Trigonal Ga3Al3N4Sb2 from first principles

This crystal was built from In3Al3N4P2 (P3m1; itself made from InN by substitution) by replacing P by Sb, then replacing In by Ga.

We optimised the atoms and lattice with plane-wave rev-vdW-DF2 in VASP, keeping the symmetry.

Computing times, on virtual CPUs of a shared server
Method | k-points | One run
rev-vdW-DF2 (VASP) | 12×12×2 | 5.7 min on 16 CPUs
r2SCAN (VASP) | 12×12×2 | 25 min on 8 CPUs
One run is the wall time to compute the 12-atom cell from scratch, at fixed geometry with those k-points, plus any analysis of its bands, orbitals and charges, which differs between methods.

A machine-learned potential finds that this structure, once disturbed, distorts and gains at least 23 meV per atom. The density of states is a broadened average over interpolated bands, and can be 20% or more from the value at the Fermi level itself.

Property | rev-vdW-DF2
Formation energy (eV/atom) | −0.724
Volume per atom (Å³) | 15.72
Density of states within 0.4 eV of E_F (states/eV per atom) | 0.21

It has no band gap in rev-vdW-DF2, and the states at the Fermi level are mainly Sb p and Ga p.

data_Ga3Al3N4Sb2
_symmetry_space_group_name_H-M 'P3m1'
_symmetry_Int_Tables_number 156
_cell_length_a 3.136
_cell_length_b 3.136
_cell_length_c 22.152
_cell_angle_alpha 90
_cell_angle_beta 90
_cell_angle_gamma 120
loop_
_atom_site_label
_atom_site_fract_x
_atom_site_fract_y
_atom_site_fract_z
N1 0 0 0.2029
N2 0.3333 0.6667 0.3148
N3 0.6667 0.3333 0.4351
N4 0 0 0.5482
Al1 0.3333 0.6667 0.2287
Al2 0 0 0.4616
Al3 0.3333 0.6667 0.576
Sb1 0.3333 0.6667 0.7007
Sb2 0.6667 0.3333 0.9783
Ga1 0 0 0.1108
Ga2 0.6667 0.3333 0.3454
Ga3 0.6667 0.3333 0.8476